Relaxed structures: IrAl

In IrAl, every Ir atom was replaced by Co, Ni or Rh. Each began in the structure of IrAl, and the atoms and the lattice relaxed within its symmetry.

IrAl (Pm-3m), relaxed in LAK (VASP):
{"group": "Pm-3m", "cell": {"a": 3.002}, "sites": [["Al", "1a", 0, 0, 0], ["Ir", "1b", 0.5, 0.5, 0.5]]}

NiAl (Pm-3m), relaxed in LAK (VASP):
{"group": "Pm-3m", "cell": {"a": 2.887}, "sites": [["Al", "1a", 0, 0, 0], ["Ni", "1b", 0.5, 0.5, 0.5]]}

CoAl (Pm-3m), held on the lattice of IrAl, spin-polarized, relaxed in PBEsol (Quantum ESPRESSO):
{"group": "Pm-3m", "cell": {"a": 2.989}, "sites": [["Al", "1a", 0, 0, 0], ["Co", "1b", 0.5, 0.5, 0.5]]}

CoAl (Pm-3m), held on the lattice of IrAl, spin-polarized, relaxed in LDA (VASP):
{"group": "Pm-3m", "cell": {"a": 2.977}, "sites": [["Al", "1a", 0, 0, 0], ["Co", "1b", 0.5, 0.5, 0.5]]}

CoAl (Pm-3m), held on the lattice of IrAl, spin-polarized, relaxed in LAK (VASP) (doubtful):
{"group": "Pm-3m", "cell": {"a": 3.002}, "sites": [["Al", "1a", 0, 0, 0], ["Co", "1b", 0.5, 0.5, 0.5]]}
